Relaxed structures: MgGeO3

The amount of Au in MgGeO3 was varied, by putting it in place of one Mg atom (site 2 of 2) in cells of 40 and 20 atoms. In each cell the atoms and the lattice relaxed.

Au substituting for Mg (site 2 of 2) in MgGeO3 (C2/c), 12.5% Au, spin-polarized, relaxed in HSE06:
{"group": "C2", "cell": {"a": 12.612, "b": 9.094, "c": 9.779, "beta": 126.2}, "sites": [["Au", "2b", 0, 0.5962, 0.5], ["Ge", "4c", 0.0169, 0.2778, 0.3128], ["Ge", "4c", 0.017, 0.7836, 0.8192], ["Ge", "4c", 0.2316, 0.9654, 0.4329], ["Ge", "4c", 0.2361, 0.4671, 0.9411], ["Mg", "2a", 0, 0.1102, 0], ["Mg", "2a", 0, 0.4709, 0], ["Mg", "2b", 0, 0.9702, 0.5], ["Mg", "4c", 0.2488, 0.1398, 0.7484], ["Mg", "4c", 0.2499, 0.7821, 0.7537], ["O", "4c", 0.0599, 0.282, 0.1731], ["O", "4c", 0.0632, 0.8035, 0.6849], ["O", "4c", 0.0643, 0.1308, 0.6809], ["O", "4c", 0.0657, 0.6333, 0.1836], ["O", "4c", 0.0846, 0.9413, 0.2222], ["O", "4c", 0.0875, 0.4317, 0.7389], ["O", "4c", 0.1657, 0.3098, 0.5233], ["O", "4c", 0.1666, 0.8085, 0.0271], ["O", "4c", 0.185, 0.117, 0.0657], ["O", "4c", 0.1908, 0.62, 0.5719], ["O", "4c", 0.1921, 0.9658, 0.5753], ["O", "4c", 0.1921, 0.4668, 0.0799]]}

Au substituting for Mg (site 2 of 2) in MgGeO3 (C2/c), 12.5% Au, spin-polarized, relaxed in PBEsol:
{"group": "C2", "cell": {"a": 12.672, "b": 9.069, "c": 9.756, "beta": 126.4}, "sites": [["Au", "2b", 0, 0.5959, 0.5], ["Ge", "4c", 0.0176, 0.7826, 0.8205], ["Ge", "4c", 0.0176, 0.2769, 0.3135], ["Ge", "4c", 0.2312, 0.9657, 0.432], ["Ge", "4c", 0.2358, 0.4675, 0.9413], ["Mg", "2a", 0, 0.1063, 0], ["Mg", "2a", 0, 0.4692, 0], ["Mg", "2b", 0, 0.9699, 0.5], ["Mg", "4c", 0.2488, 0.144, 0.7483], ["Mg", "4c", 0.2496, 0.7827, 0.7534], ["O", "4c", 0.0605, 0.2818, 0.1727], ["O", "4c", 0.0637, 0.8052, 0.6852], ["O", "4c", 0.0648, 0.1291, 0.682], ["O", "4c", 0.0663, 0.6314, 0.1846], ["O", "4c", 0.0828, 0.9434, 0.2177], ["O", "4c", 0.0858, 0.4336, 0.7359], ["O", "4c", 0.1679, 0.307, 0.5278], ["O", "4c", 0.1687, 0.806, 0.0315], ["O", "4c", 0.1846, 0.1184, 0.0647], ["O", "4c", 0.1893, 0.6218, 0.5695], ["O", "4c", 0.1918, 0.9655, 0.5758], ["O", "4c", 0.192, 0.4669, 0.0813]]}

Au substituting for Mg (site 2 of 2) in MgGeO3 (C2/c), 12.5% Au, spin-polarized, relaxed in r2SCAN:
{"group": "C2", "cell": {"a": 12.65, "b": 9.054, "c": 9.748, "beta": 126.42}, "sites": [["Au", "2b", 0, 0.5953, 0.5], ["Ge", "4c", 0.0178, 0.2772, 0.3138], ["Ge", "4c", 0.0179, 0.7827, 0.8207], ["Ge", "4c", 0.2305, 0.9657, 0.4314], ["Ge", "4c", 0.2357, 0.4673, 0.941], ["Mg", "2a", 0, 0.1074, 0], ["Mg", "2a", 0, 0.4694, 0], ["Mg", "2b", 0, 0.9696, 0.5], ["Mg", "4c", 0.2487, 0.1428, 0.7482], ["Mg", "4c", 0.2499, 0.783, 0.7535], ["O", "4c", 0.0603, 0.2819, 0.1733], ["O", "4c", 0.0639, 0.8046, 0.6859], ["O", "4c", 0.0642, 0.1299, 0.6812], ["O", "4c", 0.0659, 0.632, 0.1842], ["O", "4c", 0.0825, 0.9426, 0.2183], ["O", "4c", 0.0862, 0.4325, 0.7374], ["O", "4c", 0.1674, 0.3087, 0.527], ["O", "4c", 0.1686, 0.8066, 0.0306], ["O", "4c", 0.185, 0.1176, 0.0653], ["O", "4c", 0.1915, 0.9654, 0.5749], ["O", "4c", 0.1915, 0.6218, 0.5711], ["O", "4c", 0.192, 0.4669, 0.0805]]}

Au substituting for Mg (site 2 of 2) in MgGeO3 (C2/c), 25% Au, spin-polarized, relaxed in HSE06:
20
Lattice="1.2467 0 -5.1896 -4.9767 -4.6188 0.2229 -4.9767 4.6188 0.2229" pbc="T T T"
O -2.379 -0.535 -4.775
O -2.692 2.278 -4.341
O -7.745 0.842 -4.081
Mg -4.042 -2.29 -3.669
Ge -6.055 0.814 -3.665
Ge -2.028 0.814 -3.674
Mg -4.042 3.767 -3.669
O -0.339 0.842 -3.257
O -5.392 2.278 -2.997
O -5.704 -0.535 -2.563
O -2.978 0.465 -2.232
O -3.322 -2.268 -1.8
O -8.31 -0.67 -1.549
Mg -4.665 -3.717 -1.074
Ge -6.645 -0.851 -1.077
Ge -2.685 -0.851 -1.072
Au -4.665 2.088 -1.074
O -1.02 -0.67 -0.6
O -6.008 -2.268 -0.349
O -6.352 0.465 0.083

Au substituting for Mg (site 2 of 2) in MgGeO3 (C2/c), 25% Au, spin-polarized, relaxed in PBEsol:
20
Lattice="1.1773 0 -5.1756 -4.9459 -4.5855 0.1631 -4.9459 4.5855 0.1631" pbc="T T T"
O -2.465 -0.598 -4.724
O -2.723 2.268 -4.387
O -7.761 0.841 -4.178
Ge -6.063 0.809 -3.761
Mg -4.063 -2.173 -3.719
Ge -2.063 0.809 -3.676
Mg -4.063 3.755 -3.719
O -0.365 0.841 -3.259
O -5.403 2.268 -3.05
O -5.661 -0.598 -2.713
O -3.025 0.495 -2.209
O -3.319 -2.266 -1.843
O -8.279 -0.653 -1.663
Ge -6.608 -0.86 -1.19
Mg -4.652 -3.698 -1.131
Ge -2.695 -0.86 -1.071
Au -4.652 2.046 -1.131
O -1.024 -0.653 -0.599
O -5.984 -2.266 -0.418
O -6.278 0.495 -0.053

Au substituting for Mg (site 2 of 2) in MgGeO3 (C2/c), 25% Au, spin-polarized, relaxed in r2SCAN:
20
Lattice="1.1886 0 -5.1722 -4.9485 -4.5849 0.1732 -4.9485 4.5849 0.1732" pbc="T T T"
O -2.444 -0.572 -4.734
O -2.714 2.268 -4.356
O -7.75 0.841 -4.158
Mg -4.057 -2.199 -3.706
Ge -6.059 0.81 -3.745
Ge -2.055 0.81 -3.667
Mg -4.057 3.756 -3.706
O -0.364 0.841 -3.254
O -5.4 2.268 -3.056
O -5.67 -0.572 -2.678
O -3.003 0.478 -2.212
O -3.317 -2.261 -1.828
O -8.277 -0.656 -1.642
Ge -6.613 -0.858 -1.172
Mg -4.651 -3.699 -1.12
Ge -2.69 -0.858 -1.068
Au -4.651 2.043 -1.12
O -1.026 -0.656 -0.598
O -5.986 -2.261 -0.411
O -6.3 0.478 -0.028
